Relaxed structures: SnSi5C6

In SnSi5C6, one Sn atom in 4 was replaced by Ga, Sb or Bi. All runs used one cell of 48 atoms, in which the atoms and the lattice relaxed.

Ga substituting for Sn in SnSi5C6 (R3), 1 in 4, relaxed in PBEsol (VASP):
{"group": "R3", "cell": {"a": 10.888, "c": 15.482}, "sites": [["C", "3a", 0, 0, 0.0451], ["C", "3a", 0, 0, 0.3703], ["C", "3a", 0, 0, 0.7064], ["C", "9b", 0.0001, 0.5, 0.7059], ["C", "9b", 0.0008, 0.5001, 0.3649], ["C", "9b", 0.0168, 0.6683, 0.2112], ["C", "9b", 0.0189, 0.1696, 0.212], ["C", "9b", 0.1588, 0.4905, 0.2092], ["C", "9b", 0.1662, 0.0171, 0.8779], ["C", "9b", 0.1671, 0.8329, 0.3779], ["Ga", "3a", 0, 0, 0.4999], ["Si", "3a", 0, 0, 0.1695], ["Si", "3a", 0, 0, 0.8316], ["Si", "9b", 0.0036, 0.5017, 0.1688], ["Si", "9b", 0.0038, 0.6688, 0.333], ["Si", "9b", 0.0043, 0.1671, 0.3347], ["Si", "9b", 0.1651, 0.0019, 0.9996], ["Si", "9b", 0.167, 0.4979, 0.3308], ["Si", "9b", 0.1683, 0.337, 0.1656], ["Sn", "9b", 0.166, 0.3334, 0.8342]]}

Sb substituting for Sn in SnSi5C6 (R3), 1 in 4, relaxed in PBEsol (VASP):
{"group": "R3", "cell": {"a": 10.939, "c": 15.525}, "sites": [["C", "3a", 0, 0, 0.0452], ["C", "3a", 0, 0, 0.3663], ["C", "3a", 0, 0, 0.705], ["C", "9b", 0.0003, 0.5002, 0.7056], ["C", "9b", 0.0179, 0.1685, 0.2118], ["C", "9b", 0.018, 0.6685, 0.2111], ["C", "9b", 0.1512, 0.4826, 0.2109], ["C", "9b", 0.1649, 0.0159, 0.8778], ["C", "9b", 0.1666, 0.8331, 0.3783], ["C", "9b", 0.1667, 0.3334, 0.6981], ["Sb", "3a", 0, 0, 0.5014], ["Si", "3a", 0, 0, 0.1693], ["Si", "3a", 0, 0, 0.8319], ["Si", "9b", 0.0014, 0.5015, 0.8315], ["Si", "9b", 0.0039, 0.1703, 0.333], ["Si", "9b", 0.004, 0.6685, 0.3327], ["Si", "9b", 0.1643, 0.0021, 0.9995], ["Si", "9b", 0.1645, 0.496, 0.3338], ["Si", "9b", 0.1666, 0.8318, 0.5022], ["Sn", "9b", 0.1667, 0.3335, 0.8341]]}

Bi substituting for Sn in SnSi5C6 (R3), 1 in 4, spin-polarized, relaxed in PBEsol (VASP):
{"group": "R3", "cell": {"a": 10.983, "c": 15.55}, "sites": [["Bi", "3a", 0, 0, 0.5034], ["C", "3a", 0, 0, 0.0447], ["C", "3a", 0, 0, 0.3603], ["C", "3a", 0, 0, 0.7036], ["C", "9b", 0.0002, 0.5, 0.7052], ["C", "9b", 0.0007, 0.5006, 0.0455], ["C", "9b", 0.0166, 0.167, 0.2105], ["C", "9b", 0.0189, 0.6688, 0.2112], ["C", "9b", 0.1384, 0.4698, 0.2135], ["C", "9b", 0.1629, 0.0147, 0.8773], ["C", "9b", 0.1667, 0.8323, 0.6989], ["Si", "3a", 0, 0, 0.1691], ["Si", "3a", 0, 0, 0.8312], ["Si", "9b", 0.0029, 0.501, 0.8316], ["Si", "9b", 0.004, 0.1697, 0.3319], ["Si", "9b", 0.0043, 0.6688, 0.3331], ["Si", "9b", 0.1617, 0.4932, 0.3337], ["Si", "9b", 0.1643, 0.0021, 0.9993], ["Si", "9b", 0.1679, 0.3361, 0.5029], ["Sn", "9b", 0.1662, 0.8329, 0.8347]]}
